Relaxed structures: MgMoO4

In MgMoO4, one Mg atom in 8 (site 1 of 2) was replaced by Na or Ga. All runs used one cell of 48 atoms, in which the atoms and the lattice relaxed.

MgMoO4 (C2/m), relaxed in r2SCAN+rVV10:
{"group": "C2/m", "cell": {"a": 10.253, "b": 9.232, "c": 7.027, "beta": 107.36}, "sites": [["Mg", "4g", 0, 0.1789, 0], ["Mg", "4i", 0.2008, 0, 0.3573], ["Mo", "4h", 0, 0.249, 0.5], ["Mo", "4i", 0.2308, 0.5, 0.0954], ["O", "4i", 0.1404, 0, 0.0393], ["O", "4i", 0.1979, 0, 0.644], ["O", "8j", 0.0416, 0.1525, 0.3028], ["O", "8j", 0.1346, 0.3434, 0.028], ["O", "8j", 0.1426, 0.3552, 0.6095]]}

Na substituting for Mg (site 1 of 2) in MgMoO4 (C2/m), 1 in 8, spin-polarized, relaxed in r2SCAN:
{"group": "C2", "cell": {"a": 14.615, "b": 9.541, "c": 10.161, "beta": 113.76}, "sites": [["Mg", "2a", 0, 0.1824, 0], ["Mg", "2a", 0, 0.8136, 0], ["Mg", "2b", 0, 0.3337, 0.5], ["Mg", "4c", 0.1814, 0.9955, 0.9822], ["Mg", "4c", 0.1846, 0.4937, 0.4792], ["Mo", "4c", 0.0342, 0.0108, 0.3219], ["Mo", "4c", 0.0463, 0.4998, 0.8174], ["Mo", "4c", 0.2454, 0.2483, 0.2425], ["Mo", "4c", 0.2498, 0.2452, 0.75], ["Na", "2b", 0, 0.6834, 0.5], ["O", "4c", 0.0084, 0.6545, 0.8731], ["O", "4c", 0.021, 0.9977, 0.8738], ["O", "4c", 0.0217, 0.3461, 0.8888], ["O", "4c", 0.0232, 0.4895, 0.376], ["O", "4c", 0.0238, 0.1786, 0.3783], ["O", "4c", 0.0366, 0.896, 0.6147], ["O", "4c", 0.1466, 0.1447, 0.1127], ["O", "4c", 0.1522, 0.8412, 0.1108], ["O", "4c", 0.155, 0.3479, 0.6147], ["O", "4c", 0.1606, 0.9654, 0.3949], ["O", "4c", 0.1703, 0.6457, 0.6152], ["O", "4c", 0.1768, 0.5084, 0.8729], ["O", "4c", 0.1906, 0.3617, 0.3236], ["O", "4c", 0.1923, 0.1379, 0.8339], ["O", "4c", 0.1978, 0.8417, 0.8533], ["O", "4c", 0.1986, 0.6429, 0.3434]]}

Na substituting for Mg (site 1 of 2) in MgMoO4 (C2/m), 1 in 8, spin-polarized, relaxed in PBEsol:
{"group": "C2", "cell": {"a": 14.892, "b": 9.451, "c": 10.281, "beta": 114.69}, "sites": [["Mg", "2a", 0, 0.1753, 0], ["Mg", "2a", 0, 0.8201, 0], ["Mg", "2b", 0, 0.3267, 0.5], ["Mg", "4c", 0.1798, 0.9979, 0.9797], ["Mg", "4c", 0.181, 0.4974, 0.4794], ["Mo", "4c", 0.045, 0.0088, 0.3164], ["Mo", "4c", 0.0467, 0.4977, 0.8195], ["Mo", "4c", 0.2454, 0.2522, 0.2452], ["Mo", "4c", 0.2499, 0.248, 0.7501], ["Na", "2b", 0, 0.6793, 0.5], ["O", "4c", 0.0027, 0.8707, 0.6246], ["O", "4c", 0.011, 0.6526, 0.8791], ["O", "4c", 0.0193, 0.3442, 0.8903], ["O", "4c", 0.0201, 0.1684, 0.3817], ["O", "4c", 0.0204, 0.0013, 0.881], ["O", "4c", 0.0219, 0.4867, 0.3733], ["O", "4c", 0.1499, 0.1488, 0.1103], ["O", "4c", 0.1528, 0.8434, 0.109], ["O", "4c", 0.1536, 0.3477, 0.6137], ["O", "4c", 0.167, 0.65, 0.6155], ["O", "4c", 0.1735, 0.9831, 0.3824], ["O", "4c", 0.1756, 0.5025, 0.8758], ["O", "4c", 0.1903, 0.3624, 0.3278], ["O", "4c", 0.1953, 0.1402, 0.8349], ["O", "4c", 0.1979, 0.643, 0.3396], ["O", "4c", 0.1986, 0.8524, 0.844]]}

Na substituting for Mg (site 1 of 2) in MgMoO4 (C2/m), 1 in 8, spin-polarized, relaxed in r2SCAN+rVV10:
{"group": "C2", "cell": {"a": 14.505, "b": 9.499, "c": 10.11, "beta": 113.52}, "sites": [["Mg", "2a", 0, 0.1822, 0], ["Mg", "2a", 0, 0.8148, 0], ["Mg", "2b", 0, 0.3336, 0.5], ["Mg", "4c", 0.1812, 0.9956, 0.9826], ["Mg", "4c", 0.185, 0.4929, 0.4796], ["Mo", "4c", 0.0333, 0.0098, 0.3222], ["Mo", "4c", 0.0462, 0.5008, 0.8169], ["Mo", "4c", 0.2456, 0.2476, 0.2422], ["Mo", "4c", 0.2493, 0.2451, 0.7498], ["Na", "2b", 0, 0.6852, 0.5], ["O", "4c", 0.0068, 0.6557, 0.8718], ["O", "4c", 0.021, 0.9968, 0.8739], ["O", "4c", 0.0232, 0.3456, 0.8895], ["O", "4c", 0.0234, 0.4903, 0.3767], ["O", "4c", 0.0257, 0.1795, 0.3783], ["O", "4c", 0.041, 0.8986, 0.6148], ["O", "4c", 0.1461, 0.1432, 0.1139], ["O", "4c", 0.1524, 0.841, 0.1107], ["O", "4c", 0.1544, 0.3487, 0.615], ["O", "4c", 0.1598, 0.9602, 0.3955], ["O", "4c", 0.17, 0.6458, 0.6139], ["O", "4c", 0.1774, 0.5121, 0.8717], ["O", "4c", 0.1896, 0.3623, 0.322], ["O", "4c", 0.1906, 0.1374, 0.8334], ["O", "4c", 0.1974, 0.8405, 0.8553], ["O", "4c", 0.1991, 0.6425, 0.3448]]}

Ga substituting for Mg (site 1 of 2) in MgMoO4 (C2/m), 1 in 8, spin-polarized, relaxed in r2SCAN:
{"group": "C2", "cell": {"a": 14.694, "b": 9.197, "c": 10.288, "beta": 114.01}, "sites": [["Ga", "2b", 0, 0.6797, 0.5], ["Mg", "2a", 0, 0.182, 0], ["Mg", "2a", 0, 0.8226, 0], ["Mg", "2b", 0, 0.3193, 0.5], ["Mg", "4c", 0.1788, 0.0006, 0.9776], ["Mg", "4c", 0.179, 0.4999, 0.4774], ["Mo", "4c", 0.048, 0.996, 0.3173], ["Mo", "4c", 0.0485, 0.503, 0.8161], ["Mo", "4c", 0.2485, 0.7457, 0.7495], ["Mo", "4c", 0.2499, 0.2523, 0.75], ["O", "4c", 0.0138, 0.1524, 0.38], ["O", "4c", 0.0142, 0.6584, 0.8799], ["O", "4c", 0.0146, 0.3445, 0.8767], ["O", "4c", 0.0165, 0.8327, 0.3803], ["O", "4c", 0.0194, 0.9996, 0.8773], ["O", "4c", 0.0195, 0.5065, 0.3817], ["O", "4c", 0.1433, 0.6537, 0.6036], ["O", "4c", 0.1506, 0.3471, 0.6087], ["O", "4c", 0.1509, 0.1554, 0.1076], ["O", "4c", 0.1512, 0.8483, 0.1102], ["O", "4c", 0.1783, 0.003, 0.3734], ["O", "4c", 0.179, 0.5037, 0.8736], ["O", "4c", 0.1937, 0.8537, 0.8373], ["O", "4c", 0.1952, 0.1459, 0.838], ["O", "4c", 0.1952, 0.6446, 0.3372], ["O", "4c", 0.1987, 0.3512, 0.3426]]}

Ga substituting for Mg (site 1 of 2) in MgMoO4 (C2/m), 1 in 8, spin-polarized, relaxed in PBEsol:
{"group": "C2", "cell": {"a": 14.726, "b": 9.21, "c": 10.301, "beta": 114.14}, "sites": [["Ga", "2b", 0, 0.6799, 0.5], ["Mg", "2a", 0, 0.1822, 0], ["Mg", "2a", 0, 0.8218, 0], ["Mg", "2b", 0, 0.3195, 0.5], ["Mg", "4c", 0.1791, 0.0005, 0.9774], ["Mg", "4c", 0.1791, 0.5001, 0.477], ["Mo", "4c", 0.0478, 0.9961, 0.3168], ["Mo", "4c", 0.0485, 0.5026, 0.816], ["Mo", "4c", 0.2485, 0.7457, 0.7496], ["Mo", "4c", 0.2498, 0.253, 0.75], ["O", "4c", 0.0136, 0.1519, 0.3803], ["O", "4c", 0.0139, 0.6576, 0.8799], ["O", "4c", 0.0151, 0.3441, 0.8773], ["O", "4c", 0.0157, 0.8336, 0.3793], ["O", "4c", 0.0191, 0.9999, 0.8776], ["O", "4c", 0.0194, 0.5064, 0.3816], ["O", "4c", 0.1443, 0.6532, 0.6039], ["O", "4c", 0.1507, 0.3473, 0.608], ["O", "4c", 0.1512, 0.8486, 0.1098], ["O", "4c", 0.1513, 0.1549, 0.1077], ["O", "4c", 0.1779, 0.0024, 0.3733], ["O", "4c", 0.179, 0.5032, 0.8727], ["O", "4c", 0.1934, 0.8541, 0.8362], ["O", "4c", 0.1952, 0.1458, 0.8372], ["O", "4c", 0.1952, 0.6449, 0.3366], ["O", "4c", 0.1987, 0.3522, 0.3411]]}

Ga substituting for Mg (site 1 of 2) in MgMoO4 (C2/m), 1 in 8, spin-polarized, relaxed in r2SCAN+rVV10:
{"group": "C2", "cell": {"a": 14.615, "b": 9.147, "c": 10.247, "beta": 113.67}, "sites": [["Ga", "2b", 0, 0.6801, 0.5], ["Mg", "2a", 0, 0.1814, 0], ["Mg", "2a", 0, 0.823, 0], ["Mg", "2b", 0, 0.3196, 0.5], ["Mg", "4c", 0.1784, 0.0002, 0.9771], ["Mg", "4c", 0.1789, 0.4997, 0.4775], ["Mo", "4c", 0.0487, 0.9966, 0.3168], ["Mo", "4c", 0.0489, 0.5028, 0.8155], ["Mo", "4c", 0.2487, 0.744, 0.7495], ["Mo", "4c", 0.25, 0.7532, 0.25], ["O", "4c", 0.0139, 0.1538, 0.3794], ["O", "4c", 0.0143, 0.6589, 0.8796], ["O", "4c", 0.0145, 0.344, 0.8764], ["O", "4c", 0.0175, 0.8321, 0.3803], ["O", "4c", 0.0196, 0.5061, 0.382], ["O", "4c", 0.0196, 0.9997, 0.8777], ["O", "4c", 0.1427, 0.6534, 0.6033], ["O", "4c", 0.1502, 0.3471, 0.6086], ["O", "4c", 0.1502, 0.1554, 0.1067], ["O", "4c", 0.1507, 0.8484, 0.1098], ["O", "4c", 0.1796, 0.005, 0.3716], ["O", "4c", 0.1799, 0.5038, 0.8725], ["O", "4c", 0.193, 0.8525, 0.837], ["O", "4c", 0.1944, 0.6451, 0.3374], ["O", "4c", 0.1948, 0.1459, 0.8382], ["O", "4c", 0.1982, 0.3504, 0.3429]]}
